Relaxed structures: MnNi5

In MnNi5, every Ni atom was replaced by Pd or Pt. Each began in the structure of MnNi5, and the atoms and the lattice relaxed within its symmetry.

MnNi5 (P4/mmm), spin-polarized, not the ground state, relaxed in r2SCAN:
{"group": "P4/mmm", "cell": {"a": 2.541, "c": 10.286}, "sites": [["Mn", "1a", 0, 0, 0], ["Ni", "1d", 0.5, 0.5, 0.5], ["Ni", "2g", 0, 0, 0.3383], ["Ni", "2h", 0.5, 0.5, 0.1753]]}

MnNi5 (P4/mmm), spin-polarized, not the ground state, relaxed in PBEsol:
{"group": "P4/mmm", "cell": {"a": 2.434, "c": 10.476}, "sites": [["Mn", "1a", 0, 0, 0], ["Ni", "1d", 0.5, 0.5, 0.5], ["Ni", "2g", 0, 0, 0.3349], ["Ni", "2h", 0.5, 0.5, 0.1643]]}

MnPd5 (P4/mmm), spin-polarized, not the ground state, relaxed in PBEsol:
{"group": "P4/mmm", "cell": {"a": 2.774, "c": 11.257}, "sites": [["Mn", "1a", 0, 0, 0], ["Pd", "1d", 0.5, 0.5, 0.5], ["Pd", "2g", 0, 0, 0.33], ["Pd", "2h", 0.5, 0.5, 0.1556]]}
